Relaxed structures: HfPtTe4

In HfPtTe4, every Te atom was replaced by S or Se. Each began in the structure of HfPtTe4, and the atoms and the lattice relaxed within its symmetry.

HfPtTe4 (P2/m), unstable to distortion according to a learned potential, relaxed in rVV10 (our DFT code):
{"group": "P2/m", "cell": {"a": 6.335, "b": 4.081, "c": 6.9, "beta": 90.86}, "sites": [["Hf", "1f", 0, 0.5, 0.5], ["Pt", "1a", 0, 0, 0], ["Te", "2m", 0.2724, 0, 0.676], ["Te", "2n", 0.2471, 0.5, 0.1503]]}

HfPtTe4 (P2/m), unstable to distortion according to a learned potential, relaxed in rev-vdW-DF2 (CP2K):
{"group": "P2/m", "cell": {"a": 6.477, "b": 4.042, "c": 6.76, "beta": 91.47}, "sites": [["Hf", "1f", 0, 0.5, 0.5], ["Pt", "1a", 0, 0, 0], ["Te", "2m", 0.2672, 0, 0.678], ["Te", "2n", 0.2453, 0.5, 0.1521]]}

HfPtS4 (P2/m), unstable to distortion according to a learned potential, relaxed in r2SCAN+D3(BJ) (our DFT code):
{"group": "P2/m", "cell": {"a": 5.783, "b": 3.594, "c": 5.945, "beta": 91.66}, "sites": [["Hf", "1f", 0, 0.5, 0.5], ["Pt", "1a", 0, 0, 0], ["S", "2m", 0.2533, 0, 0.6805], ["S", "2n", 0.2373, 0.5, 0.1484]]}

HfPtS4 (P2/m), unstable to distortion according to a learned potential, relaxed in rVV10 (our DFT code):
{"group": "P2/m", "cell": {"a": 5.74, "b": 3.652, "c": 6.038, "beta": 91.66}, "sites": [["Hf", "1f", 0, 0.5, 0.5], ["Pt", "1a", 0, 0, 0], ["S", "2m", 0.2588, 0, 0.6783], ["S", "2n", 0.2432, 0.5, 0.1505]]}

HfPtSe4 (P2/m), unstable to distortion according to a learned potential, relaxed in rev-vdW-DF2 (CP2K):
{"group": "P2/m", "cell": {"a": 6.103, "b": 3.766, "c": 6.188, "beta": 91.76}, "sites": [["Hf", "1f", 0, 0.5, 0.5], ["Pt", "1a", 0, 0, 0], ["Se", "2m", 0.2622, 0, 0.6773], ["Se", "2n", 0.246, 0.5, 0.1508]]}
